Relaxed structures: In3Ga2As4Sb

One point defect at a time was put into In3Ga2As4Sb: As vacancy (site 3 of 4); Ga-on-In antisite (site 2 of 3); F interstitial. The perfect cell has 30 atoms. Its lattice was held, and the atoms relaxed.

In3Ga2As4Sb (Cm), relaxed in r2SCAN:
{"group": "Cm", "cell": {"a": 14.09, "b": 4.262, "c": 10.411, "beta": 119.19}, "sites": [["As", "2a", 0.011, 0, 0.0082], ["As", "2a", 0.1056, 0.5, 0.4022], ["As", "2a", 0.2053, 0, 0.821], ["As", "2a", 0.2894, 0.5, 0.1892], ["Ga", "2a", 0.1999, 0, 0.0541], ["Ga", "2a", 0.2875, 0.5, 0.4248], ["In", "2a", 0.1103, 0.5, 0.6591], ["In", "2a", 0.4045, 0, 0.859], ["In", "2a", 0.4976, 0.5, 0.2533], ["Sb", "2a", 0.3889, 0, 0.5791]]}

In3Ga2As4Sb (Cm), relaxed in PBEsol:
{"group": "Cm", "cell": {"a": 14.044, "b": 4.25, "c": 10.378, "beta": 119.22}, "sites": [["As", "2a", 0.0109, 0, 0.0084], ["As", "2a", 0.1055, 0.5, 0.4023], ["As", "2a", 0.2052, 0, 0.8208], ["As", "2a", 0.2895, 0.5, 0.1889], ["Ga", "2a", 0.2, 0, 0.0542], ["Ga", "2a", 0.2875, 0.5, 0.4246], ["In", "2a", 0.1103, 0.5, 0.6591], ["In", "2a", 0.4044, 0, 0.8589], ["In", "2a", 0.4975, 0.5, 0.2533], ["Sb", "2a", 0.3891, 0, 0.5794]]}

A neutral As vacancy (site 3 of 4) in In3Ga2As4Sb (Cm), 30-atom cell, relaxed in r2SCAN:
29
Lattice="-7.0448 -6.3929 -0.018 -7.0448 6.3929 -0.018 5.1003 0 -9.0761" pbc="T T T"
As -8.885 0 -9.065
As -1.893 -2.099 -8.878
As -1.893 2.099 -8.878
Ga 0.575 -2.139 -8.665
Ga 0.575 2.139 -8.665
Ga -6.452 0 -8.609
As -5.849 -2.121 -7.403
As 1.169 0 -7.41
As -5.849 2.121 -7.403
In 3.8 0 -6.795
In -3.272 -1.857 -6.519
In -3.272 1.857 -6.519
As -2.56 -4.221 -5.445
As -2.56 4.221 -5.445
Ga -7.161 -2.11 -5.306
Ga -7.161 2.11 -5.306
Ga 0.386 0 -5.109
Sb -6.457 0 -3.88
Sb -6.499 -4.181 -3.78
Sb -6.499 4.181 -3.78
In -3.601 0 -3.741
In -3.726 -4.255 -3.075
In -3.726 4.255 -3.075
As -3.304 -1.996 -1.775
As -3.304 1.996 -1.775
As -10.258 0 -1.644
In -7.615 0 -1.279
In -7.779 -4.221 -1.22
In -7.779 4.221 -1.22

A neutral As vacancy (site 3 of 4) in In3Ga2As4Sb (Cm), 30-atom cell, relaxed in PBEsol:
29
Lattice="-7.0221 -6.3745 -0.0157 -7.0221 6.3745 -0.0157 5.0867 0 -9.0458" pbc="T T T"
As -8.861 0 -9.028
As -1.886 -2.093 -8.837
As -1.886 2.093 -8.837
Ga 0.581 -2.13 -8.632
Ga -6.428 0 -8.576
Ga 0.581 2.13 -8.632
As -5.811 -2.112 -7.378
As 1.156 0 -7.377
As -5.811 2.112 -7.378
In 3.776 0 -6.766
In -3.247 -1.802 -6.486
In -3.247 1.802 -6.486
As -2.558 -4.189 -5.437
As -2.558 4.189 -5.437
Ga -7.138 -2.106 -5.294
Ga -7.138 2.106 -5.294
Ga 0.324 0 -5.082
Sb -6.427 0 -3.874
Sb -6.478 -4.16 -3.757
Sb -6.478 4.16 -3.757
In -3.573 0 -3.722
In -3.708 -4.245 -3.069
In -3.708 4.245 -3.069
As -3.296 -1.983 -1.776
As -3.296 1.983 -1.776
As -10.214 0 -1.638
In -7.574 0 -1.276
In -7.757 -4.204 -1.211
In -7.757 4.204 -1.211

A neutral Ga-on-In antisite (site 2 of 3) in In3Ga2As4Sb (Cm), 30-atom cell, relaxed in r2SCAN:
30
Lattice="-7.0448 -6.3929 -0.018 -7.0448 6.3929 -0.018 5.1003 0 -9.0761" pbc="T T T"
As -1.859 -2.133 -9.011
As -8.872 0 -9.033
As -1.859 2.133 -9.011
Ga 0.582 -2.108 -8.633
Ga -6.43 0 -8.62
Ga 0.582 2.108 -8.633
As -5.86 -2.148 -7.408
As 1.133 0 -7.351
As -5.86 2.148 -7.408
In -3.262 -2.124 -6.754
In 3.76 0 -6.777
In -3.262 2.124 -6.754
As -2.481 -4.278 -5.432
As -2.481 4.278 -5.432
As -2.571 0 -5.313
Ga -7.067 -2.12 -5.247
Ga -0.098 0 -5.194
Ga -7.067 2.12 -5.247
Sb -6.461 -4.257 -3.833
Sb -6.335 0 -3.827
Sb -6.461 4.257 -3.833
In -3.745 -4.236 -3.111
Ga -3.758 0 -3.109
In -3.745 4.236 -3.111
As -3.278 -2.021 -1.712
As -10.272 0 -1.671
As -3.278 2.021 -1.712
In -7.704 -4.275 -1.303
In -7.652 0 -1.321
In -7.704 4.275 -1.303

A neutral Ga-on-In antisite (site 2 of 3) in In3Ga2As4Sb (Cm), 30-atom cell, relaxed in PBEsol:
30
Lattice="-7.0221 -6.3745 -0.0157 -7.0221 6.3745 -0.0157 5.0867 0 -9.0458" pbc="T T T"
As -1.852 -2.126 -8.977
As -8.842 0 -8.997
As -1.852 2.126 -8.977
Ga 0.585 -2.104 -8.602
Ga -6.405 0 -8.585
Ga 0.585 2.104 -8.602
As -5.836 -2.142 -7.382
As -5.836 2.142 -7.382
As 1.132 0 -7.328
In 3.745 0 -6.755
In -3.251 -2.117 -6.729
In -3.251 2.117 -6.729
As -2.474 -4.266 -5.411
As -2.474 4.266 -5.411
As -2.562 0 -5.294
Ga -7.042 -2.113 -5.229
Ga -0.096 0 -5.178
Ga -7.042 2.113 -5.229
Sb -6.438 -4.244 -3.814
Sb -6.312 0 -3.81
Sb -6.438 4.244 -3.814
In -3.731 -4.223 -3.098
Ga -3.742 0 -3.097
In -3.731 4.223 -3.098
As -3.265 -2.016 -1.706
As -10.238 0 -1.664
As -3.265 2.016 -1.706
In -7.68 -4.262 -1.296
In -7.627 0 -1.317
In -7.68 4.262 -1.296

A neutral F interstitial in In3Ga2As4Sb (Cm), 30-atom cell, relaxed in r2SCAN:
31
Lattice="-7.0448 -6.3929 -0.018 -7.0448 6.3929 -0.018 5.1003 0 -9.0761" pbc="T T T"
As -1.817 -2.115 -9.004
As -8.861 -0.016 -9.022
As -1.851 2.131 -8.951
Ga 0.603 -2.126 -8.6
Ga -6.442 -0.005 -8.618
Ga 0.587 2.131 -8.626
As -5.875 -2.138 -7.389
As 1.17 0.007 -7.371
As -5.879 2.131 -7.403
In -3.276 -2.118 -6.798
In 3.768 -0.013 -6.78
In -3.287 2.131 -6.762
As -2.533 -4.262 -5.448
As -2.506 0 -5.412
As -2.506 4.262 -5.412
Ga -7.113 -2.13 -5.263
Ga -7.144 2.131 -5.305
Ga -0.069 -0.001 -5.245
Sb -6.452 -4.262 -3.823
Sb -6.456 0.026 -3.827
Sb -6.456 4.236 -3.827
In -3.739 -4.262 -3.091
In -3.757 0.014 -3.078
In -3.757 4.248 -3.078
F -5.914 2.131 -2.606
As -3.223 -2.128 -1.627
As -10.268 -0.003 -1.645
As -3.177 2.131 -1.615
In -7.64 -4.262 -1.26
In -7.652 0.026 -1.291
In -7.652 4.236 -1.291

A neutral F interstitial in In3Ga2As4Sb (Cm), 30-atom cell, relaxed in PBEsol:
31
Lattice="-7.0221 -6.3745 -0.0157 -7.0221 6.3745 -0.0157 5.0867 0 -9.0458" pbc="T T T"
As -1.811 -2.114 -8.969
As -8.833 -0.01 -8.985
As -1.842 2.125 -8.929
Ga 0.605 -2.118 -8.566
Ga -6.417 -0.007 -8.582
Ga 0.59 2.125 -8.594
As -5.853 -2.133 -7.363
As -5.853 2.125 -7.38
As 1.169 0.008 -7.347
In -3.268 -2.111 -6.772
In 3.754 -0.014 -6.756
In -3.272 2.125 -6.741
As -2.531 -4.25 -5.428
As -2.493 0 -5.396
As -2.493 4.25 -5.396
Ga -7.122 2.125 -5.291
Ga -7.081 -2.116 -5.235
Ga -0.059 -0.009 -5.219
Sb -6.432 -4.25 -3.806
Sb -6.43 0.039 -3.801
Sb -6.43 4.211 -3.801
In -3.729 -4.25 -3.078
In -3.736 0.006 -3.072
In -3.736 4.243 -3.072
F -5.894 2.125 -2.6
As -3.213 -2.123 -1.622
As -10.235 -0.002 -1.638
As -3.175 2.125 -1.62
In -7.623 -4.25 -1.257
In -7.632 0.017 -1.277
In -7.632 4.233 -1.277
